Orthorhombic DyFe4Ru from first principles

DyFe4Ru was built from DyFe5 (P6/mmm) by replacing 20% of the Fe by Ru in an ordered pattern.

Method
The geometry is from PBE (420 eV cutoff) under symmetry constraints. Values from the machine-learned potential MACE-MPA-0 follow a separate relaxation.

Computing times, on virtual CPUs of a shared Intel Xeon (Granite Rapids) server
Method | k-points | One run
PBE | 9×9×10 | 85 s on 8 CPUs
MACE-MPA-0 | n/a | under 1 s on 1 CPU
One run is the wall time to compute the 6-atom cell from scratch, at fixed geometry with those k-points, plus any analysis of its bands, orbitals and charges, which differs between methods.

PBE: Without U the 4f levels lie too near the Fermi level. The density of states is a broadened average over interpolated bands, and can be 20% or more from the value at the Fermi level itself. Bulk DyFe4Ru was computed with parallel spins. At its relaxed geometry under PBE, the lower of two antiparallel starts ends within 15 meV per magnetic atom, so the true order is left open.

Structure
The crystal is orthorhombic (Cmmm). Its primitive cell in JSON:
{"lattice_angstrom": [[0.0, -4.4474, 2.4762], [0.0, 4.4474, 2.4762], [-4.0122, 0.0, 0.0]], "species": ["Ru", "Fe", "Fe", "Fe", "Fe", "Dy"], "fractional": [[0.5, 0.5, 0.5], [0.6735, 0.3265, 0.0], [0.0, 0.5, 0.5], [0.3265, 0.6735, 0.0], [0.5, 0.0, 0.5], [0.0, 0.0, 0.0]]}

Properties
Formation energy (eV/atom): PBE gives −0.008, MACE-MPA-0 gives −0.057
Spin moment per atom (μB): PBE gives 2.21
Volume per atom (Å³): PBE gives 14.73, MACE-MPA-0 gives 15.23
Bulk modulus (GPa): MACE-MPA-0 gives 136
Density of states within 0.4 eV of E_F (states/eV per atom): PBE gives 1.69

It has no band gap in PBE, and the states at the Fermi level are mainly Dy f and Fe d.

Stability
At 0 K, MACE-MPA-0 finds no imaginary vibration in a supercell of 48 atoms.